Monoclinic Ca8MnSi2O14 from first principles

The starting structure is that of Sr8PtSi2O14 (C2), with Pt replaced by Mn, and Sr replaced by Ca.

VASP relaxed the atoms and the lattice in PBE+U, with PBE PAW potentials (O, Si, Ca_pv, Mn_pv), a 520 eV cutoff, Gaussian smearing of 0.05 eV, U = 3.9 eV on Mn d and 5×5×4 k-points along the computed cell's own vectors. r2SCAN was run once at that geometry, with no U, from the same starting spins. The spins are collinear and spin–orbit coupling is left out, so no moment has an orbital part. An atom's moment is the part within a sphere round it, so the atoms' moments needn't add up to the cell's. In a test, such moments on V to Ni lay typically 0.2 to 0.4 μB from measured ordered moments.

Computing times, on virtual CPUs of a shared Intel Xeon server
Method | k-points | Work | Runs | Total CPU time
PBE+U (VASP) | 5×5×4 | 1 cell of 25 atoms, relaxed | 2 | 2.4 h
r2SCAN (VASP) | 5×5×4 | 1 cell of 25 atoms, fixed geometry | 1 | 2.9 h
A total includes any relaxation, mostly from another method's geometry, and further runs for band edges, spin states, other properties or references, whose cells and meshes can differ.

The PBE+U formation energy is against the pure elements, each relaxed by the same method but with no U on Mn. It includes the fitted corrections of Wang et al. (2021) that the Materials Project uses: −0.687 eV for each O and −1.668 eV for each Mn. In a test on known compounds, such values lay typically 0.05 eV per atom from measured enthalpies, and over 0.18 in one case of ten. It doesn't show whether the crystal is stable against other compounds.

The crystal is monoclinic (C2). Its 25-atom cell in POSCAR format:
Ca8MnSi2O14
1.0
9.0227 -2.7365 0.0041
9.0227 2.7365 0.0041
-2.42 0 6.4974
O Si Ca Mn
14 2 8 1
Direct
0.0147 0.3657 0.7005
0.6695 0.1758 0.8675
0.5441 0.6319 0.5326
0.0226 0.0511 0.7581
0.6302 0.7227 0.9353
0.2773 0.3698 0.0647
0.8242 0.3305 0.1325
0.1377 0.3705 0.3457
0.6343 0.9853 0.2995
0.3081 0.848 0.1354
0.9489 0.9774 0.2419
0.152 0.6919 0.8646
0.6295 0.8623 0.6543
0.3681 0.4559 0.4674
0.7023 0.6467 0.7044
0.3533 0.2977 0.2956
0.4671 0.4897 0.2004
0.1063 0.0734 0.4474
0.1546 0.168 0.9886
0.3135 0.3139 0.7196
0.5103 0.5329 0.7996
0.832 0.8454 0.0114
0.9266 0.8937 0.5526
0.6861 0.6865 0.2804
0.9871 0.0129 0

Spin moments in μB, in the same order of atoms:
PBE+U: 0.00 −0.01 0.00 −0.04 0.00 0.00 −0.01 0.00 0.00 −0.01 −0.04 −0.01 0.00 0.00 0.00 0.00 0.01 0.00 0.00 −0.01 0.01 0.00 0.00 −0.01 3.04
r2SCAN: 0.00 0.02 0.00 −0.01 0.00 0.00 0.02 0.00 0.00 0.02 −0.01 0.02 0.00 0.00 0.00 0.00 0.00 0.00 0.00 −0.01 0.00 0.00 0.00 −0.01 2.83

Property | Method and value
Net spin moment of the 25-atom cell | PBE+U gives 3.00 μB, r2SCAN gives 3.00 μB
Formation energy | PBE+U gives −3.232 eV/atom
Volume | PBE+U gives 12.84 Å³ per atom

In PBE+U the state given has parallel spins, and a gap at the computed k-points. Its spins started with sizes of 5 μB on Mn. The crystal was relaxed from a start with parallel spins. No other order was tried, so the true one is left open. The relaxation kept the symmetry of the atoms and their starting spins. Any distortions of under 0.02 Å were then averaged out.